Relaxed structures from a DFT study of Ta on Cu's site in Cu2O (Pn-3m)

They can include metastable forms and reference structures, such as a clean host or a free molecule. Learned potentials proposed many of the starting structures, and made any amorphous part.

A periodic cell (Cu35O18Ta, charge +4), relaxed in r2SCAN:
54
Lattice="0 -4.2466 -8.4931 -8.4931 0 4.2466 -4.2466 8.4931 0" pbc="T T T"
O -3.263 1.149 -7.522
Cu -2.226 0.062 -6.455
Cu -4.302 2.265 -6.506
Cu -6.354 4.32 -6.475
Cu -4.343 -2.104 -6.446
Cu -6.442 0.067 -6.324
O -1.159 -1.05 -5.447
O -5.273 3.329 -5.378
O -5.412 -1.088 -5.344
O -9.552 3.345 -5.208
Cu -4.325 -0.039 -4.292
Cu -6.333 2.237 -4.323
Cu -6.373 -2.147 -4.18
Cu -2.12 -2.053 -4.242
Cu -8.428 -0.004 -4.218
Cu -2.094 2.073 -4.228
Cu -10.681 2.277 -4.238
Cu -4.167 4.263 -4.236
Cu -8.443 4.347 -4.128
O -3.238 1.026 -3.252
O -7.379 1.152 -3.257
O -7.363 -3.3 -3.071
O -7.301 5.355 -3.1
Cu -2.188 -0.077 -2.218
Cu -6.405 -0.007 -2.212
Cu -4.285 2.068 -2.166
Cu -8.472 -2.147 -2.091
Cu -8.386 2.12 -2.072
Cu -6.295 4.22 -2.065
Cu -4.215 6.306 -2.106
Cu -8.462 6.357 -2.091
Cu -10.466 4.243 -1.952
O -5.414 -1.123 -1.133
O -5.297 7.43 -1.093
O -5.299 3.081 -1.023
O -9.424 3.118 -0.932
Cu -4.355 -0.051 -0.083
Cu -8.62 -0.013 -0.075
Cu -6.413 2.015 -0.01
Cu -2.202 2.108 0.02
Cu -4.242 4.192 -0.019
Cu -10.632 6.286 -0.018
Cu -6.419 6.413 -0.002
Cu -8.443 4.24 0.139
O -7.521 0.97 1.042
O -3.312 1.028 1.004
O -11.592 5.239 1.145
O -7.472 5.433 1.147
Cu -8.489 2.095 2.113
Cu -10.565 4.135 2.202
Cu -8.52 6.489 2.23
Cu -6.482 0.057 2.251
O -9.491 3.086 3.291
Ta -8.658 0.346 4.123

A periodic cell (Cu35O18Ta, charge +2, atomic moments summing to 1.6 μB), relaxed in r2SCAN:
54
Lattice="0 -4.2466 -8.4931 -8.4931 0 4.2466 -4.2466 8.4931 0" pbc="T T T"
Ta -4.242 4.106 -8.358
O -3.183 1.068 -7.465
Cu -4.189 -2.155 -6.464
Cu -2.144 -0.015 -6.413
Cu -4.231 2.141 -6.364
Cu -6.298 4.205 -6.425
O -1.089 -1.087 -5.36
O -5.208 -1.017 -5.446
O -5.249 3.225 -5.252
O -9.5 3.254 -5.253
Cu -6.245 -2.005 -4.307
Cu -4.234 0.072 -4.344
Cu -2.152 2.174 -4.252
Cu -2.097 -2.104 -4.225
Cu -8.493 0.02 -4.236
Cu -10.623 2.206 -4.236
Cu -6.344 2.18 -4.217
Cu -8.419 4.301 -4.194
Cu -4.168 4.251 -4.171
O -7.33 -3.075 -3.261
O -7.458 1.126 -3.206
O -3.256 1.14 -3.226
O -7.353 5.342 -3.12
Cu -6.429 0.013 -2.171
Cu -2.215 0.016 -2.227
Cu -10.581 4.282 -2.155
Cu -8.48 -2.129 -2.143
Cu -4.252 -2.102 -2.149
Cu -8.506 2.146 -2.101
Cu -4.311 2.135 -2.113
Cu -4.196 6.366 -2.091
Cu -6.345 4.248 -2.045
O -5.386 7.45 -1.158
O -5.402 -1.097 -1.137
O -9.567 3.21 -1.057
O -5.347 3.137 -0.983
Cu -4.314 -0.074 -0.068
Cu -8.547 -0.029 -0.028
Cu -2.072 1.977 0.022
Cu -6.427 2.067 0.048
Cu -4.266 4.228 0.016
Cu -8.505 4.263 0.014
Cu -10.626 6.315 -0.027
Cu -6.405 6.39 -0.001
O -3.211 0.925 1.013
O -7.485 0.976 1.081
O -11.592 5.294 1.146
O -7.464 5.339 1.082
Cu -6.354 4.265 2.066
Cu -6.433 -0.029 2.208
Cu -8.496 2.051 2.168
Cu -10.541 4.197 2.175
Cu -8.497 6.39 2.179
O -9.522 3.119 3.258

A periodic cell (Cu35O18Ta, atomic moments summing to 1.7 μB), relaxed in r2SCAN:
54
Lattice="0 -4.2466 -8.4931 -8.4931 0 4.2466 -4.2466 8.4931 0" pbc="T T T"
O -3.064 0.978 -7.454
Cu -4.082 -2.119 -6.547
Cu -6.167 4.139 -6.4
Cu -2.077 -0.102 -6.296
Cu -4.15 2.007 -6.339
O -5.127 -0.993 -5.532
O -9.392 3.136 -5.337
O -1.079 -1.185 -5.163
O -5.337 2.928 -5.22
Cu -6.396 -1.819 -4.439
Cu -8.587 0.089 -4.374
Cu -2.275 -2.266 -4.252
Cu -4.15 -0.087 -4.254
Cu -10.477 2.062 -4.277
Cu -6.451 1.925 -4.173
Cu -2.146 1.969 -4.062
Cu -4.348 4.106 -4.144
Ta -8.015 -3.917 -3.902
Cu -9.604 4.474 -3.813
O -8.076 -2.108 -3.558
O -7.703 5.103 -3.396
O -7.554 0.951 -3.074
O -3.224 0.906 -3.001
Cu -4.356 -2.224 -2.269
Cu -6.569 4.203 -2.261
Cu -6.346 -0.029 -2.067
Cu -4.317 2.103 -2.094
Cu -1.958 0.053 -1.952
Cu -8.568 2.026 -1.97
Cu -4.088 6.547 -1.997
Cu -10.94 4.032 -1.829
Cu -8.47 -2.642 -1.642
O -5.382 3.301 -1.154
O -5.245 -1.126 -1.062
O -9.585 3.068 -0.84
O -4.963 7.699 -0.829
Cu -2.185 2.167 -0.167
Cu -6.364 2.154 -0.063
Cu -4.225 4.269 -0.061
Cu -10.661 6.323 -0.065
Cu -4.132 -0.094 -0.004
Cu -8.421 4.22 -0.012
Cu -8.496 -0.069 0.088
Cu -6.096 6.518 0.077
O -7.31 5.386 0.891
O -3.003 0.976 1.003
O -11.833 5.384 1.035
O -7.344 1.035 1.051
Cu -6.253 4.302 1.949
Cu -8.475 2.178 1.989
Cu -10.733 4.317 2.033
Cu -8.359 6.356 2.071
Cu -6.255 0.008 2.174
O -9.62 3.248 2.992

A periodic cell (Cu35O18Ta, charge -2), relaxed in r2SCAN:
54
Lattice="0 -4.2466 -8.4931 -8.4931 0 4.2466 -4.2466 8.4931 0" pbc="T T T"
O -3.344 0.994 -7.32
Cu -6.001 4.159 -6.599
Cu -6.329 -0.027 -6.374
Cu -3.935 2.739 -6.444
Cu -4.348 -2.223 -6.305
Cu -2.171 -0.006 -6.315
O -5.371 -1.112 -5.25
O -0.947 -0.897 -5.254
O -9.465 2.87 -5.314
O -5.481 2.88 -5.142
Cu -4.398 4.182 -4.335
Cu -1.955 -2.045 -4.215
Cu -4.252 -0.09 -4.229
Cu -8.825 -0.033 -4.242
Cu -10.683 2.004 -4.171
Ta -8.148 -3.889 -4.051
Cu -5.898 -2.633 -4.141
Cu -6.58 1.898 -4.112
Cu -8.477 4.06 -4.143
O -7.877 -2.074 -3.831
O -7.244 5.267 -3.266
O -3.193 1.043 -3.237
O -7.703 0.888 -3.056
Cu -10.451 4.096 -2.483
Cu -2.022 0.107 -2.162
Cu -8.435 6.278 -2.248
Cu -4.155 6.531 -2.185
Cu -6.423 0.005 -2.06
Cu -4.318 2.018 -2.141
Cu -6.254 4.228 -2.14
Cu -8.843 -2.424 -2.032
Cu -8.556 2.138 -2.007
O -5.246 -1.119 -1.177
O -5.035 7.734 -1.063
O -5.334 3.085 -1.035
O -9.499 3.318 -0.942
Cu -10.626 6.372 -0.126
Cu -4.284 -0.099 0.011
Cu -2.358 2.07 0.03
Cu -10.655 2.218 0.002
Cu -8.29 4.313 -0.005
Cu -6.012 6.547 0.012
Cu -8.402 0.129 0.106
Cu -6.42 2.126 0.118
Cu -4.314 4.162 0.065
O -11.805 5.383 0.878
O -7.13 5.402 0.939
O -3.306 0.919 1.164
O -7.388 1.099 1.317
Cu -10.861 4.281 2.003
Cu -8.369 6.209 2.047
Cu -8.662 2.25 2.052
Cu -6.283 -0.066 2.334
O -9.903 3.178 3.099

A periodic cell (Cu35O18Ta, charge -1, atomic moments summing to 0.8 μB), relaxed in r2SCAN:
54
Lattice="0 -4.2466 -8.4931 -8.4931 0 4.2466 -4.2466 8.4931 0" pbc="T T T"
O -3.072 1.019 -7.437
Cu -4.124 -2.063 -6.515
Cu -6.154 4.166 -6.371
Cu -2.111 -0.089 -6.282
Cu -4.145 2.075 -6.317
O -5.197 -0.914 -5.549
O -9.344 3.067 -5.373
O -1.109 -1.176 -5.154
O -5.376 2.922 -5.172
Cu -6.28 -1.953 -4.378
Cu -8.573 0.039 -4.443
Cu -2.285 -2.295 -4.259
Cu -10.451 2.032 -4.296
Cu -4.199 -0.081 -4.239
Cu -6.485 1.868 -4.179
Cu -2.181 1.931 -4.076
Cu -4.381 4.117 -4.088
Ta -7.974 -3.873 -3.831
Cu -9.601 4.403 -3.813
O -8.169 -2.079 -3.625
O -7.693 5.055 -3.403
O -7.567 0.863 -3.082
O -3.242 0.878 -2.982
Cu -6.553 4.162 -2.28
Cu -8.657 6.227 -2.294
Cu -6.333 -0.08 -2.069
Cu -4.304 2.111 -2.086
Cu -8.575 1.956 -1.985
Cu -1.945 0.087 -1.923
Cu -4.045 6.597 -1.936
Cu -10.929 4.149 -1.72
Cu -8.449 -2.612 -1.591
O -5.369 3.302 -1.137
O -5.186 -1.11 -1.038
O -9.6 3.003 -0.87
O -4.926 7.771 -0.797
Cu -2.206 2.194 -0.175
Cu -6.357 2.148 -0.064
Cu -8.432 4.206 -0.114
Cu -4.203 4.282 -0.057
Cu -10.631 6.323 -0.065
Cu -4.085 -0.069 0.033
Cu -8.491 -0.083 0.087
Cu -6.076 6.587 0.088
O -7.315 5.39 0.761
O -7.32 1.012 1.038
O -3.002 1.038 1.058
O -11.854 5.445 1.065
Cu -8.479 2.163 1.924
Cu -6.297 4.35 1.894
Cu -10.761 4.334 2.007
Cu -8.325 6.316 2.004
Cu -6.222 0.017 2.2
O -9.644 3.227 2.914

A periodic cell (Cu35O18Ta, charge +1, atomic moments summing to 2.4 μB), relaxed in r2SCAN:
54
Lattice="0 -4.2466 -8.4931 -8.4931 0 4.2466 -4.2466 8.4931 0" pbc="T T T"
Ta -4.249 4.181 -8.449
O -3.174 1.042 -7.436
Cu -4.205 -2.158 -6.435
Cu -2.133 -0.026 -6.383
Cu -4.225 2.188 -6.412
Cu -6.281 4.194 -6.429
O -5.209 -1.013 -5.418
O -1.077 -1.095 -5.336
O -9.515 3.234 -5.263
O -5.261 3.2 -5.24
Cu -6.252 -2.034 -4.317
Cu -4.228 0.062 -4.307
Cu -2.1 -2.116 -4.222
Cu -8.499 0.008 -4.243
Cu -10.678 2.222 -4.227
Cu -6.365 2.16 -4.218
Cu -8.439 4.277 -4.205
Cu -4.198 4.252 -4.178
O -7.318 -3.077 -3.232
O -7.467 1.104 -3.2
O -3.243 1.142 -3.207
O -7.38 5.332 -3.137
Cu -8.524 -2.151 -2.164
Cu -6.42 0.012 -2.165
Cu -2.202 0.036 -2.188
Cu -10.609 4.238 -2.153
Cu -4.252 -2.102 -2.148
Cu -8.511 2.139 -2.103
Cu -4.299 2.153 -2.111
Cu -6.364 4.249 -2.065
Cu -4.158 6.376 -2.105
O -5.399 7.402 -1.172
O -5.379 -1.082 -1.129
O -9.56 3.204 -1.05
O -5.339 3.17 -1
Cu -4.304 -0.058 -0.048
Cu -8.514 -0.03 -0.034
Cu -2.069 1.989 0.019
Cu -6.411 2.093 0.026
Cu -10.635 2.165 0
Cu -4.251 4.23 0.023
Cu -8.501 4.266 0.011
Cu -10.614 6.332 -0.029
Cu -6.373 6.386 0.052
O -3.216 0.946 1.034
O -7.466 1.005 1.054
O -11.592 5.291 1.109
O -7.461 5.327 1.094
Cu -6.349 4.262 2.084
Cu -6.428 -0.009 2.195
Cu -8.5 2.042 2.166
Cu -10.548 4.204 2.15
Cu -8.493 6.39 2.18
O -9.534 3.134 3.233

A periodic cell (Cu35O18Ta, charge +3, atomic moments summing to 0.9 μB), relaxed in r2SCAN:
54
Lattice="0 -4.2466 -8.4931 -8.4931 0 4.2466 -4.2466 8.4931 0" pbc="T T T"
O -3.198 1.112 -7.402
Cu -2.193 -0.054 -6.403
Cu -6.384 4.29 -6.38
Cu -4.432 -2.14 -6.345
Cu -4.236 2.156 -6.3
O -1.14 -1.126 -5.345
O -5.457 -0.982 -5.342
O -9.565 3.222 -5.264
O -5.238 3.326 -5.29
Cu -8.46 -0.131 -4.276
Cu -4.339 0.046 -4.293
Cu -6.348 2.196 -4.325
Cu -6.303 -2.184 -4.212
Cu -2.172 -2.092 -4.18
Cu -10.568 2.116 -4.202
Cu -8.527 4.281 -4.161
Cu -4.152 4.283 -4.132
O -7.455 1.094 -3.328
O -7.452 -3.315 -3.179
O -3.196 1.024 -3.215
O -7.447 5.343 -3.103
Cu -2.152 -0.124 -2.217
Cu -6.488 -0.032 -2.229
Cu -8.465 2.112 -2.164
Cu -4.343 -2.117 -2.12
Cu -4.186 2.14 -2.134
Cu -10.582 4.174 -2.065
Cu -6.317 4.317 -2.088
Cu -8.489 -2.293 -1.961
Cu -4.08 6.44 -1.951
O -5.521 -1.139 -1.115
O -5.239 3.224 -1.084
O -9.467 3.151 -1.004
O -5.104 7.727 -0.988
Cu -8.529 -0.045 -0.099
Cu -6.326 2.085 -0.124
Cu -4.451 -0.105 -0.023
Cu -8.451 4.294 0.024
Cu -4.2 4.281 -0.004
Cu -6.214 6.571 0.028
Cu -10.555 2.103 0.051
Cu -2.575 2.223 0.121
Cu -10.701 6.268 0.055
O -7.38 0.983 0.899
O -7.411 5.497 0.962
O -3.455 0.923 1.143
O -11.567 5.214 1.306
Cu -8.366 2.372 1.703
Cu -6.48 4.356 2.073
Cu -8.486 6.46 2.123
Cu -6.409 0.023 2.155
Cu -10.512 3.979 2.249
O -9.457 2.745 3.347
Ta -8.778 0.947 3.935

A periodic cell (Cu35O18Ta, charge +2, atomic moments summing to 1.6 μB), relaxed in r2SCAN:
54
Lattice="0 -4.2466 -8.4931 -8.4931 0 4.2466 -4.2466 8.4931 0" pbc="T T T"
O -3.224 1.147 -7.51
Cu -4.314 -2.118 -6.466
Cu -2.198 0.037 -6.469
Cu -4.319 2.194 -6.46
Cu -6.362 4.302 -6.508
O -1.133 -1.065 -5.459
O -5.386 -1.113 -5.368
O -5.336 3.263 -5.369
O -9.577 3.328 -5.284
Cu -6.39 -2.193 -4.268
Cu -2.118 -2.093 -4.304
Cu -8.5 0.019 -4.312
Cu -4.316 -0.039 -4.327
Cu -6.361 2.164 -4.316
Cu -10.673 2.255 -4.292
Cu -4.229 4.247 -4.287
Cu -8.462 4.319 -4.208
O -7.426 1.082 -3.275
O -3.259 1.058 -3.302
O -7.34 5.335 -3.173
O -7.343 -3.296 -3.092
Cu -2.19 -0.012 -2.258
Cu -6.395 -0.025 -2.236
Cu -4.277 2.12 -2.208
Cu -8.466 6.359 -2.151
Cu -4.231 6.359 -2.206
Cu -8.494 -2.177 -2.136
Cu -8.419 2.106 -2.122
Cu -6.309 4.229 -2.133
Cu -10.465 4.214 -2.002
O -5.356 -1.093 -1.163
O -5.39 7.368 -1.186
O -5.27 3.155 -1.068
O -9.417 3.124 -0.971
Cu -8.571 -0.008 -0.14
Cu -4.306 -0.013 -0.119
Ta -0.127 0.168 -0.118
Cu -6.389 2.095 -0.064
Cu -10.634 6.34 -0.087
Cu -10.601 2.102 -0.02
Cu -2.152 2.103 -0.044
Cu -4.212 4.24 -0.045
Cu -6.421 6.424 0.036
Cu -8.437 4.254 0.082
O -7.496 1.024 0.939
O -3.273 1.064 0.958
O -11.645 5.292 1.018
O -7.471 5.4 1.137
Cu -8.503 2.089 2.07
Cu -10.599 4.244 2.099
Cu -6.417 4.267 2.12
Cu -6.502 0.041 2.158
Cu -8.535 6.471 2.182
O -9.558 3.171 3.158

A periodic cell (Cu35O18Ta, atomic moments summing to 1.6 μB), relaxed in r2SCAN:
54
Lattice="0 -4.2466 -8.4931 -8.4931 0 4.2466 -4.2466 8.4931 0" pbc="T T T"
O -2.884 0.947 -7.214
Cu -6.338 4.273 -6.56
Cu -4.368 -2.072 -6.404
Cu -1.896 -0.163 -6.204
Cu -4.029 2.03 -6.207
O -9.638 3.139 -5.415
O -5.212 3.263 -5.446
O -5.408 -0.986 -5.329
O -0.906 -1.274 -5.172
Cu -6.465 -2.163 -4.372
Cu -6.289 2.212 -4.372
Cu -8.453 0.034 -4.29
Cu -4.32 0.075 -4.265
Cu -8.614 4.222 -4.326
Cu -4.218 4.278 -4.238
Cu -2.135 -2.189 -4.148
Cu -10.401 2.013 -4.144
O -7.462 -3.328 -3.31
O -7.386 1.18 -3.292
O -3.217 1.084 -3.189
O -7.575 5.255 -3.213
Cu -4.517 6.764 -2.364
Cu -6.448 0.03 -2.205
Cu -4.209 2.254 -2.162
Cu -8.488 -2.302 -2.148
Cu -1.971 0.058 -2.111
Cu -8.44 2.192 -2.146
Cu -10.598 4.201 -2.135
Cu -6.361 4.348 -2.146
Cu -8.605 6.33 -2.118
O -5.503 -1.106 -1.114
O -5.163 3.416 -1.09
O -9.494 3.216 -1.011
Cu -6.671 6.789 -0.439
Ta -0.209 -0.143 -0.246
O -4.554 6.557 -0.18
Cu -4.354 -0.043 -0.097
Cu -2.181 2.063 -0.053
Cu -6.235 2.306 -0.077
Cu -8.456 0.031 0.021
Cu -10.611 2.153 0.022
Cu -8.413 4.356 -0.033
Cu -10.756 6.343 0.042
Cu -4.019 4.244 0.132
O -7.352 1.238 0.912
O -7.314 5.495 0.909
O -3.353 1.073 1.023
O -11.797 5.359 1.204
Cu -8.497 2.155 2.046
Cu -6.34 4.388 2.018
Cu -8.489 6.415 1.999
Cu -6.535 0.019 2.099
Cu -10.658 4.299 2.21
O -9.543 3.163 3.196

A periodic cell (Cu35O18Ta, charge -2), relaxed in r2SCAN:
54
Lattice="0 -4.2466 -8.4931 -8.4931 0 4.2466 -4.2466 8.4931 0" pbc="T T T"
O -3.057 -3.135 -7.204
O -3.101 0.916 -7.192
Cu -4.27 2.522 -6.844
Cu -6.215 4.108 -6.277
Cu -4.265 -2.176 -6.153
Cu -2.098 -0.091 -6.051
O -9.436 2.894 -5.406
O -5.426 -1.129 -5.132
O -5.297 2.946 -5.062
O -1.015 -1.07 -4.905
Cu -8.68 -0.023 -4.436
Cu -10.531 1.897 -4.191
Cu -2.062 2.01 -4.204
Cu -8.62 4.08 -4.23
Cu -6.152 -2.641 -4.083
Cu -4.277 -0.14 -4.064
Cu -6.443 1.935 -4.081
Cu -4.397 4.251 -4.137
Cu -2.193 -2.133 -3.946
O -8.15 -2.309 -3.8
O -7.629 0.869 -3.146
O -3.067 0.886 -3.091
O -7.66 5.229 -3.113
Cu -10.735 3.949 -2.592
Cu -8.639 2.054 -2.114
Cu -4.144 2.071 -2.146
Cu -6.394 4.335 -2.104
Cu -8.653 -1.965 -2.049
Cu -6.463 -0.022 -2.006
Cu -8.68 6.347 -2.037
Cu -4.855 6.393 -1.911
Cu -2.267 -0.218 -1.688
O -5.126 3.336 -1.194
O -9.686 3.216 -1.095
O -5.326 -0.988 -0.896
Cu -2.259 2.064 -0.137
Cu -6.164 2.317 -0.085
Cu -8.478 4.212 -0.102
Cu -8.352 0.214 0.06
Cu -4.158 4.297 0.068
Cu -10.793 6.505 0.09
Cu -6.204 6.724 0.131
Cu -4.117 -0.025 0.197
O -7.247 5.202 0.875
O -7.173 1.301 1.029
O -11.981 5.517 1.1
Cu -8.519 2.306 1.855
Cu -10.863 4.366 2
Cu -8.323 6.176 2.016
Cu -6.005 0.093 2.054
Cu -6.376 4.158 2.149
O -12.037 7.857 2.699
O -9.784 3.191 2.919
Ta -8.509 0.118 4.178

A periodic cell (Cu35O18Ta, charge -2, atomic moments summing to 1.6 μB), relaxed in r2SCAN:
54
Lattice="0 -4.2466 -8.4931 -8.4931 0 4.2466 -4.2466 8.4931 0" pbc="T T T"
O -3.111 1.093 -7.422
O -3.092 -3.054 -7.216
Cu -4.277 2.346 -6.553
Cu -2.175 0.001 -6.262
Cu -6.221 4.17 -6.348
Cu -4.318 -2.141 -6.16
O -9.193 3.059 -5.456
O -5.496 -1.161 -5.106
O -1.122 -1.067 -5.141
O -5.344 3.02 -5.087
Cu -8.714 0.027 -4.432
Cu -10.352 2.049 -4.284
Ta -8.496 -4.2 -4.232
Cu -2.122 1.954 -4.198
Cu -8.51 4.186 -4.156
Cu -4.398 4.304 -4.168
Cu -4.331 -0.151 -4.089
Cu -6.457 1.934 -4.126
O -8.103 -2.337 -4.005
Cu -2.146 -2.122 -4.009
Cu -6.113 -2.643 -3.912
O -7.61 0.872 -3.154
O -3.12 0.834 -3.098
O -7.52 5.271 -3.023
Cu -10.787 4.002 -2.403
Cu -8.747 -1.929 -2.299
Cu -8.648 2.032 -2.125
Cu -4.188 1.971 -2.091
Cu -6.449 -0.013 -2.016
Cu -6.295 4.312 -2.025
Cu -8.631 6.365 -2.02
Cu -4.818 6.43 -1.924
Cu -2.098 -0.046 -1.644
O -5.204 3.15 -1.074
O -9.674 3.138 -1.032
O -5.301 -0.961 -0.913
Cu -2.297 2.194 -0.108
Cu -8.459 4.135 -0.056
Cu -6.269 2.124 0.028
Cu -4.203 4.31 -0.012
Cu -4.101 0.047 0.149
Cu -8.489 0.073 0.064
Cu -10.765 6.538 0.061
Cu -6.236 6.734 0.079
O -7.197 5.164 0.835
O -11.99 5.584 1.035
O -7.353 1.116 1.114
Cu -6.015 0.067 2.027
Cu -8.683 2.151 1.952
Cu -10.896 4.442 1.967
Cu -8.19 6.224 1.971
Cu -6.38 4.122 2.135
O -9.84 3.291 2.916
O -11.807 7.535 3.067

A periodic cell (Cu35O18Ta, atomic moments summing to 1.8 μB), relaxed in r2SCAN:
54
Lattice="0 -4.2466 -8.4931 -8.4931 0 4.2466 -4.2466 8.4931 0" pbc="T T T"
O -3.142 1.027 -7.439
Cu -4.267 2.285 -6.561
Cu -6.322 4.203 -6.354
Cu -6.319 -0.129 -6.308
Cu -4.301 -2.154 -6.202
Cu -2.166 0.019 -6.24
O -9.256 3.005 -5.423
O -5.358 3.074 -5.198
O -5.409 -1.172 -5.077
O -1.129 -0.992 -5.067
Cu -8.66 0.046 -4.363
Cu -10.419 2.024 -4.261
Cu -6.415 1.988 -4.157
Cu -2.088 2.035 -4.188
Cu -8.519 4.144 -4.178
Cu -4.384 4.284 -4.217
Cu -4.259 -0.122 -4.077
Cu -6.115 -2.681 -4.002
Cu -2.192 -2.063 -4.001
O -8.061 -2.421 -3.814
O -7.558 0.947 -3.145
O -3.062 0.893 -3.08
O -7.594 5.3 -3.083
Cu -10.754 3.886 -2.478
Cu -8.722 -1.882 -2.174
Cu -4.175 2.034 -2.138
Cu -8.596 2.079 -2.094
Cu -6.38 4.325 -2.091
Cu -6.462 -0.007 -2
Cu -8.671 6.351 -2.015
Cu -4.843 6.419 -1.976
Cu -2.193 -0.168 -1.685
O -5.248 3.198 -1.161
O -9.64 3.206 -1.041
O -5.372 -1.024 -0.903
Cu -2.239 2.179 -0.117
Cu -4.22 4.264 -0.051
Ta -0.024 0.018 0.008
Cu -6.282 2.184 -0.02
Cu -8.425 4.173 -0.03
Cu -4.192 0.005 0.128
Cu -8.454 0.139 0.088
Cu -10.836 6.476 0.073
Cu -6.269 6.709 0.081
O -7.161 5.164 0.899
O -7.294 1.163 1.124
O -12.003 5.488 1.096
O -3.134 1.163 1.173
Cu -8.571 2.23 1.964
Cu -10.863 4.364 2.006
Cu -8.183 6.205 2.024
Cu -6.025 0.054 2.062
O -9.737 3.276 2.977
O -11.89 7.583 2.975

A periodic cell (Cu79O40Ta, charge +2, atomic moments summing to 1.7 μB), relaxed in r2SCAN:
120
Lattice="4.2466 8.4931 8.4931 8.4931 -4.2466 8.4931 4.2466 8.4931 -8.4931" pbc="T T T"
Cu 6.382 6.372 -4.267
Cu 6.395 10.614 -4.271
Cu 4.297 8.495 -4.196
O 5.3 5.301 -3.247
O 5.36 9.578 -3.172
Cu 6.365 4.236 -2.186
Cu 2.163 4.264 -2.188
Cu 4.261 6.363 -2.163
Cu 8.462 6.387 -2.16
Cu 6.407 8.499 -2.109
Cu 8.538 10.582 -2.129
Cu 6.403 12.731 -2.15
O 3.292 3.223 -1.186
O 7.455 11.655 -1.099
O 7.443 7.418 -1.042
Cu 2.261 2.212 -0.064
Cu 4.317 4.26 -0.07
Cu 8.485 4.208 -0.037
Cu 6.387 6.342 0.004
Cu 10.688 6.272 0.025
Cu 4.277 8.487 -0.016
Cu 8.53 8.456 0.007
Cu 6.398 10.603 -0.018
Cu 10.629 10.585 0.007
Cu 8.513 12.7 -0.027
Ta 8.506 16.833 0.147
O 1.177 1.167 1.004
O 9.573 5.217 1.049
O 5.347 9.534 1.048
O 5.359 1.056 1.058
O 5.34 5.272 1.065
O 9.58 9.516 1.07
O 9.533 13.778 1.061
Cu 2.187 0.035 2.089
Cu 4.283 2.11 2.106
Cu 8.517 2.084 2.128
Cu 2.152 4.239 2.088
Cu 6.398 4.203 2.118
Cu 10.709 4.187 2.09
Cu 4.26 6.336 2.101
Cu 8.499 6.285 2.096
Cu 12.753 6.376 2.099
Cu 6.388 8.454 2.109
Cu 10.629 8.458 2.143
Cu 8.493 10.563 2.12
Cu 6.381 12.691 2.126
Cu 10.602 12.69 2.092
Cu 8.494 14.88 2.126
O 3.201 3.168 3.146
O 7.442 7.365 3.149
O 11.662 11.619 3.146
O 3.195 -1.052 3.174
O 7.458 3.146 3.184
O 11.685 7.388 3.199
O 7.428 11.618 3.185
O 11.723 3.175 3.253
Cu 4.279 -0.017 4.247
Cu 8.498 -0.02 4.244
Cu 4.264 4.219 4.223
Cu 8.504 4.221 4.245
Cu 6.387 6.304 4.209
Cu 8.511 8.406 4.218
Cu 4.235 8.467 4.197
Cu 12.756 8.466 4.243
Cu 10.612 10.55 4.211
Cu 8.502 12.706 4.201
Cu 12.692 12.735 4.176
Cu 6.409 2.082 4.257
Cu 10.611 2.114 4.264
Cu 10.625 6.346 4.276
Cu 6.362 10.563 4.253
O 13.725 13.842 5.216
O 5.358 1.014 5.323
O 9.526 1.06 5.308
O 5.335 5.265 5.298
O 9.549 5.286 5.317
O 5.292 9.49 5.301
O 9.581 9.458 5.272
O 13.828 9.54 5.288
Cu 14.778 12.751 6.237
Cu 4.283 6.353 6.342
Cu 8.558 10.584 6.288
Cu 12.751 10.6 6.332
Cu 8.517 -2.207 6.409
Cu 6.403 -0.05 6.4
Cu 8.497 2.131 6.388
Cu 6.392 4.208 6.364
Cu 10.626 4.232 6.366
Cu 8.511 6.358 6.395
Cu 12.776 6.382 6.381
Cu 10.645 8.444 6.373
Cu 6.322 8.452 6.412
O 15.872 11.709 7.303
O 11.718 3.185 7.406
O 11.677 11.667 7.369
O 7.473 -1.115 7.459
O 7.439 3.178 7.462
O 7.453 7.433 7.453
O 11.723 7.431 7.461
Cu 14.854 10.62 8.432
Cu 8.522 -0.001 8.478
Cu 10.662 2.12 8.465
Cu 8.498 4.25 8.503
Cu 6.334 6.397 8.501
Cu 10.642 6.365 8.495
Cu 8.55 8.49 8.487
Cu 12.794 8.5 8.502
Cu 10.647 10.606 8.464
O 9.596 1.058 9.52
O 9.557 5.319 9.545
O 13.867 9.559 9.559
Cu 8.513 2.093 10.587
Cu 10.614 4.231 10.582
Cu 12.779 6.337 10.607
Cu 8.509 6.374 10.617
Cu 10.666 8.485 10.612
O 11.675 3.158 11.631
O 11.721 7.402 11.66
Cu 10.617 2.101 12.69
Cu 10.602 6.376 12.685
